Relaxed structures: PdTe2

In PdTe2, every Pd atom was replaced by Ni or Pt. Each began in the structure of PdTe2, and the atoms and the lattice relaxed within its symmetry.

PdTe2 (Pa-3), relaxed in r2SCAN (VASP):
{"group": "Pa-3", "cell": {"a": 6.667}, "sites": [["Pd", "4a", 0, 0, 0], ["Te", "8c", 0.1272, 0.6272, 0.8728]]}

PdTe2 (Pa-3), relaxed in SOGGA (VASP):
{"group": "Pa-3", "cell": {"a": 6.537}, "sites": [["Pd", "4a", 0, 0, 0], ["Te", "8c", 0.1311, 0.6311, 0.8689]]}

PdTe2 (Pa-3), relaxed in LDA (GPAW):
{"group": "Pa-3", "cell": {"a": 6.512}, "sites": [["Pd", "4a", 0, 0, 0], ["Te", "8c", 0.1309, 0.6309, 0.8691]]}

PdTe2 (Pa-3), relaxed in WC (SIESTA):
{"group": "Pa-3", "cell": {"a": 6.637}, "sites": [["Pd", "4a", 0, 0, 0], ["Te", "8c", 0.1305, 0.6305, 0.8695]]}

NiTe2 (Pa-3), relaxed in SOGGA (VASP):
{"group": "Pa-3", "cell": {"a": 6.272}, "sites": [["Ni", "4a", 0, 0, 0], ["Te", "8c", 0.1359, 0.6359, 0.8641]]}

NiTe2 (Pa-3), relaxed in LDA (GPAW):
{"group": "Pa-3", "cell": {"a": 6.241}, "sites": [["Ni", "4a", 0, 0, 0], ["Te", "8c", 0.1359, 0.6359, 0.8641]]}

NiTe2 (Pa-3), relaxed in WC (SIESTA):
{"group": "Pa-3", "cell": {"a": 6.362}, "sites": [["Ni", "4a", 0, 0, 0], ["Te", "8c", 0.1359, 0.6359, 0.8641]]}

PtTe2 (Pa-3), relaxed in r2SCAN (VASP):
{"group": "Pa-3", "cell": {"a": 6.652}, "sites": [["Pt", "4a", 0, 0, 0], ["Te", "8c", 0.136, 0.636, 0.864]]}

PtTe2 (Pa-3), relaxed in PBEsol (VASP):
{"group": "Pa-3", "cell": {"a": 6.59}, "sites": [["Pt", "4a", 0, 0, 0], ["Te", "8c", 0.136, 0.636, 0.864]]}

PtTe2 (Pa-3), relaxed in SOGGA (VASP):
{"group": "Pa-3", "cell": {"a": 6.553}, "sites": [["Pt", "4a", 0, 0, 0], ["Te", "8c", 0.1367, 0.6367, 0.8633]]}

PtTe2 (Pa-3), relaxed in LDA (GPAW):
{"group": "Pa-3", "cell": {"a": 6.531}, "sites": [["Pt", "4a", 0, 0, 0], ["Te", "8c", 0.1365, 0.6365, 0.8635]]}

PtTe2 (Pa-3), relaxed in WC (SIESTA):
{"group": "Pa-3", "cell": {"a": 6.654}, "sites": [["Pt", "4a", 0, 0, 0], ["Te", "8c", 0.1342, 0.6342, 0.8658]]}

NiTe2 (Pa-3), held on the lattice of PdTe2, relaxed in r2SCAN (VASP):
{"group": "Pa-3", "cell": {"a": 6.666}, "sites": [["Ni", "4a", 0, 0, 0], ["Te", "8c", 0.1268, 0.6268, 0.8732]]}

NiTe2 (Pa-3), held on the lattice of PdTe2, relaxed in PBEsol (VASP):
{"group": "Pa-3", "cell": {"a": 6.575}, "sites": [["Ni", "4a", 0, 0, 0], ["Te", "8c", 0.1322, 0.6322, 0.8678]]}

NiTe2 (Pa-3), held on the lattice of PdTe2, relaxed in SOGGA (VASP):
{"group": "Pa-3", "cell": {"a": 6.537}, "sites": [["Ni", "4a", 0, 0, 0], ["Te", "8c", 0.133, 0.633, 0.867]]}

NiTe2 (Pa-3), held on the lattice of PdTe2, relaxed in LDA (GPAW):
{"group": "Pa-3", "cell": {"a": 6.513}, "sites": [["Ni", "4a", 0, 0, 0], ["Te", "8c", 0.1327, 0.6327, 0.8673]]}

NiTe2 (Pa-3), held on the lattice of PdTe2, relaxed in WC (SIESTA):
{"group": "Pa-3", "cell": {"a": 6.636}, "sites": [["Ni", "4a", 0, 0, 0], ["Te", "8c", 0.133, 0.633, 0.867]]}
